BaNi8As4 (I4/m)

The starting structure is that of BaCu8P4 (I4/m), with Cu replaced by Ni, and P replaced by As.

Method
VASP relaxed the atoms and the lattice in PBE, with PBE PAW potentials (Ni_pv, As, Ba_sv_GW), a 520 eV cutoff, Gaussian smearing of 0.1 eV and 7×7×7 k-points along the computed cell's own vectors. The spins are collinear and spin–orbit coupling is left out, so no moment has an orbital part. An atom's moment is the part within a sphere round it, so the atoms' moments needn't add up to the cell's.

Computing times, on virtual CPUs of a shared server
Method | k-points | Work | Runs | Total CPU time
PBE (VASP) | 7×7×7 | 1 cell of 13 atoms, relaxed | 5 | 10 h
A total includes any relaxation, mostly from another method's geometry, and further runs for band edges, spin states, other properties or references, whose cells and meshes can differ.

The PBE formation energy is against the pure elements, each relaxed by the same method, and has no fitted corrections. In a test on known compounds, such values lay typically 0.05 eV per atom from measured enthalpies, and over 0.18 in one case of ten. It doesn't show whether the crystal is stable against other compounds.

Results
Property | Method and value
Net spin moment of the 13-atom cell | PBE gives 0.00 μB
Formation energy | PBE gives −0.430 eV/atom
Volume | PBE gives 15.10 Å³ per atom

In PBE the state given has no atom with a moment of 0.1 μB or more, and no gap or one of under 0.1 eV. Its spins started with sizes of 1.5 μB on Ni. The crystal was first relaxed from a start with parallel spins, and two other patterns of signs were then tried at that geometry. Both ended with much the same moments as the first. An order that wasn't tried may lie lower. The relaxation kept the symmetry of the atoms and their starting spins. Any distortions of under 0.02 Å were then averaged out.

Structure
The crystal is tetragonal, I4/m (No. 87), with a = 10.274 Å, c = 3.720 Å. These and the sites are of the conventional cell, and the computed one has 13 atoms.

Element | Site | Position | Spin moment in PBE (μB)
Ni | 8h | 0.3422, 0.2280, 0 | 0.00
Ni | 8h | 0.0150, 0.3739, 0 | 0.00
As | 8h | 0.2352, 0.4230, 0 | 0.00
Ba | 2a | 0, 0, 0 | 0.00